Relaxed structures: GaAl3N4

The amount of Sc in GaAl3N4 was varied, by putting it in place of one Al atom (site 2 of 3) in cells of 32 and 16 atoms. In each cell the atoms and the lattice relaxed.

Sc substituting for Al (site 2 of 3) in GaAl3N4 (Pm), 8.33% Sc, relaxed in PBEsol (VASP):
32
Lattice="-5.0675 0 -5.4545 5.0658 0 -5.4528 5.0667 -6.3138 0.0008" pbc="T T T"
N 0.566 -1.576 -9.985
Al -0.032 0 -9.09
N 3.167 -3.136 -9.033
Al 2.531 -3.174 -7.261
N 5.691 -3.171 -7.272
N 0.625 -3.143 -7.273
Al -2.549 0 -7.277
N 0.504 0 -7.269
Sc 2.583 0 -7.261
Al 0.031 -4.705 -6.355
N 3.123 -4.744 -6.419
Al 5.034 -4.729 -6.372
N -1.943 -1.57 -6.419
Al -0.033 -1.585 -6.372
Al 5.097 -1.609 -6.354
N 3.212 -1.707 -6.322
Ga 2.529 -4.725 -4.569
N 5.634 -4.719 -4.556
Ga -2.538 -1.589 -4.57
N 0.567 -1.595 -4.557
N 0.567 -4.738 -4.532
Ga 7.594 -4.702 -4.523
Ga 2.528 -1.611 -4.524
N -1.846 0 -3.744
Al 0.033 0 -3.666
Al 0.003 -3.158 -3.623
N 3.168 -3.177 -3.58
Al 5.07 -3.156 -3.623
N 3.13 0 -3.615
Al 2.532 -3.14 -1.807
N 0.577 0 -1.818
N 3.213 -4.606 -0.868

Sc substituting for Al (site 2 of 3) in GaAl3N4 (Pm), 16.7% Sc, relaxed in PBEsol (VASP):
16
Lattice="-5.0987 3.1821 0.0016 5.0987 3.1821 -0.0016 0.0017 -3.1821 -5.4939" pbc="T T T"
N 0.58 -1.605 -4.576
Ga -2.552 1.576 -4.58
N 0.58 1.605 -4.576
Ga 2.547 1.606 -4.581
N -1.838 0 -3.742
Al 0.045 0 -3.678
Al -0.036 3.182 -3.666
N 3.149 0 -3.632
N 0.598 0 -1.823
Al -2.546 3.182 -1.811
N 0.507 3.182 -1.843
Sc 2.574 3.182 -1.84
N 3.203 1.503 -0.895
Al -0.004 1.604 -0.908
N -1.895 1.679 -0.894
Al -0.004 4.76 -0.908
